Relaxed structures: HfTaTe4

One point defect at a time was put into HfTaTe4: Hf vacancy; Ta vacancy. The perfect cell has 24 atoms. Its lattice was held, and the atoms relaxed.

HfTaTe4 (P-3m1), relaxed in PBE+D3(BJ) (GPAW):
{"group": "P-3m1", "cell": {"a": 3.748, "c": 13.128}, "sites": [["Hf", "1b", 0, 0, 0.5], ["Ta", "1a", 0, 0, 0], ["Te", "2d", "1/3", "2/3", 0.3588], ["Te", "2d", "1/3", "2/3", 0.8644]]}

A neutral Hf vacancy in HfTaTe4 (P-3m1), 24-atom cell, relaxed in r2SCAN+D3(BJ) (VASP):
{"group": "P-3m1", "cell": {"a": 7.654, "c": 13.593}, "sites": [["Hf", "3f", 0, 0.5, 0.5], ["Ta", "1a", 0, 0, 0], ["Ta", "3e", 0, 0.5, 0], ["Te", "2d", "1/3", "2/3", 0.3667], ["Te", "2d", "1/3", "2/3", 0.871], ["Te", "6i", 0.1649, 0.3298, 0.6292], ["Te", "6i", 0.1666, 0.3332, 0.1287]]}

A neutral Hf vacancy in HfTaTe4 (P-3m1), 24-atom cell, relaxed in PBE+D3(BJ) (GPAW):
{"group": "P-3m1", "cell": {"a": 7.497, "c": 13.128}, "sites": [["Hf", "3f", 0, 0.5, 0.5], ["Ta", "1a", 0, 0, 0], ["Ta", "3e", 0, 0.5, 0], ["Te", "2d", "1/3", "2/3", 0.3585], ["Te", "2d", "1/3", "2/3", 0.8622], ["Te", "6i", 0.1604, 0.3208, 0.6353], ["Te", "6i", 0.1666, 0.3332, 0.1361]]}

A neutral Ta vacancy in HfTaTe4 (P-3m1), 24-atom cell, relaxed in r2SCAN+D3(BJ) (VASP):
{"group": "P-3m1", "cell": {"a": 7.654, "c": 13.593}, "sites": [["Hf", "1b", 0, 0, 0.5], ["Hf", "3f", 0, 0.5, 0.5], ["Ta", "3e", 0, 0.5, 0], ["Te", "2d", "1/3", "2/3", 0.3665], ["Te", "2d", "1/3", "2/3", 0.8711], ["Te", "6i", 0.1665, 0.3331, 0.6331], ["Te", "6i", 0.1667, 0.3335, 0.1217]]}

A neutral Ta vacancy in HfTaTe4 (P-3m1), 24-atom cell, relaxed in PBE+D3(BJ) (GPAW):
{"group": "P-3m1", "cell": {"a": 7.497, "c": 13.128}, "sites": [["Hf", "1b", 0, 0, 0.5], ["Hf", "3f", 0, 0.5, 0.5], ["Ta", "3e", 0, 0.5, 0], ["Te", "2d", "1/3", "2/3", 0.3567], ["Te", "2d", "1/3", "2/3", 0.864], ["Te", "6i", 0.1628, 0.3256, 0.1274], ["Te", "6i", 0.1666, 0.3331, 0.6415]]}
